Relaxed structures: VSe2

A uniaxial stress strained a sheet of VSe2 along a shortest lattice vector. Positive strain is tensile. The atoms and the rest of the lattice relaxed, so that the only stress is the imposed one.

A sheet of VSe2, -3% uniaxial strain along a shortest lattice vector, spin-polarized, relaxed in PBE (GPAW):
3
Lattice="3.2506 0 0 -1.6253 2.9184 0 0 0 16.2392" pbc="T T F"
Se 1.625 0.986 6.525
V 0 0 8.12
Se 0 1.932 9.714

A sheet of VSe2, -1.5% uniaxial strain along a shortest lattice vector, spin-polarized, relaxed in PBE (GPAW):
3
Lattice="3.3009 0 0 -1.6504 2.9098 0 0 0 16.2392" pbc="T T F"
Se 1.65 0.977 6.533
V 0 0 8.12
Se 0 1.933 9.707

A sheet of VSe2, +1.5% uniaxial strain along a shortest lattice vector, spin-polarized, relaxed in PBE (GPAW):
3
Lattice="3.4014 0 0 -1.7007 2.8962 0 0 0 16.2392" pbc="T T F"
Se 1.701 0.959 6.549
V 0 0 8.12
Se 0 1.937 9.69

A sheet of VSe2, +3% uniaxial strain along a shortest lattice vector, spin-polarized, relaxed in PBE (GPAW):
3
Lattice="3.4517 0 0 -1.7258 2.8925 0 0 0 16.2392" pbc="T T F"
Se 1.726 0.952 6.558
V 0 0 8.12
Se 0 1.941 9.681

A sheet of VSe2, +3% uniaxial strain along a shortest lattice vector, other dimensions held, spin-polarized, relaxed in PBE (GPAW):
3
Lattice="3.4517 0 0 -1.7258 2.9022 0 0 0 16.2392" pbc="T T F"
Se 1.726 0.956 6.56
V 0 0 8.12
Se 0 1.946 9.679
